Computed properties of Cr3SnP (P-421m)

Cr3SnP was built from Cr3GeP (P-421m; itself made from Cr3GeN by substitution) by replacing Ge by Sn.

The geometry is from PBEsol (VASP, 500 eV cutoff) under symmetry constraints. Values from the machine-learned potential MACE-MPA-0 follow a separate relaxation.

Computing times, on virtual CPUs of a shared Intel Xeon server
Method | k-points | One run
PBEsol (VASP) | 6×6×7 | 5.4 min on 4 CPUs
MS2 (VASP) | 6×6×7 | 31 min on 4 CPUs
MACE-MPA-0 | n/a | under 1 s on 1 CPU
One run is the wall time to compute the 10-atom cell from scratch, at fixed geometry with those k-points, plus any analysis of its bands, orbitals and charges, which differs between methods.

A machine-learned potential finds that this structure, once disturbed, distorts and gains at least 36 meV per atom. The formation energy's elemental references include orthorhombic P. The spins were started parallel, and another order may lie lower.

The crystal is tetragonal (P-421m). Its primitive cell in extended XYZ format, in Å:
10
Lattice="5.508 0 0 0 5.508 0 0 0 4.8214" pbc="T T T"
P 0 0 0
P 2.754 2.754 0
Cr 0.833 3.587 4.081
Cr 4.675 1.921 4.081
Cr 2.754 2.754 2.411
Cr 1.921 0.833 0.741
Cr 3.587 4.675 0.741
Cr 0 0 2.411
Sn 0 2.754 1.75
Sn 2.754 0 3.072

Property | Method and value
Formation energy (eV/atom) | MACE-MPA-0 gives 0.162
Volume per atom (Å³) | MACE-MPA-0 gives 15.39

At 0 K, MACE-MPA-0 finds it unstable against strain. In PBEsol it is unstable against its elements.